Computed properties of CaLaIrAu (Amm2)

This crystal was built from CaLaIrNi (Amm2) by replacing Ni by Au.

How was it computed?
The geometry is from PBEsol (VASP, 450 eV cutoff) under symmetry constraints. Single-point runs followed with HLE17 (VASP). Values from the machine-learned potential PET-OMat-S follow a separate relaxation.

Computing times, on virtual CPUs of a shared Intel Xeon server
Method | k-points | One run
PBEsol (VASP) | 9×10×10 | not given
r2SCAN (GPAW) | 9×10×10 | 13 min on 8 CPUs
HLE17 (VASP) | 9×10×10 | not given
PET-OMat-S | n/a | under 1 s on 1 CPU
One run is the wall time to compute the 4-atom cell from scratch, at fixed geometry with those k-points, plus any analysis of its bands, orbitals and charges, which differs between methods.

The Fermi velocity is from interpolated bands, which at times puts it 10 to 20% too low. HLE17 is the meta-GGA TPSS with its exchange raised by a quarter and its correlation halved, for band gaps. The density of states is a broadened average over interpolated bands, and can be 20% or more from the value at the Fermi level itself.

Where are the atoms?
The crystal is orthorhombic (Amm2). Its primitive cell in extended XYZ format, in Å:
4
Lattice="4.1935 0 0 0 1.9925 5.6728 0 -1.9925 5.6728" pbc="T T T"
Ca 0 0 0.008
Au 2.097 0 4.971
La 2.097 0 8.151
Ir 0 0 3.084

What does the calculation predict?
Property | Method and value
Formation energy (eV/atom) | PBEsol gives −0.644, PET-OMat-S gives −0.705
Volume per atom (Å³) | PBEsol gives 23.70, PET-OMat-S gives 24.91
Bulk modulus (GPa) | PET-OMat-S gives 68
Density of states at E_F (states/eV per atom) | PBEsol gives 0.50, HLE17 gives 0.57
Mean Fermi velocity (10⁵ m/s) | PBEsol gives 4.6, HLE17 gives 3.8

It has no band gap in PBEsol.

What is known of its stability?
At 0 K, PET-OMat-S finds no imaginary vibration in a supercell of 64 atoms.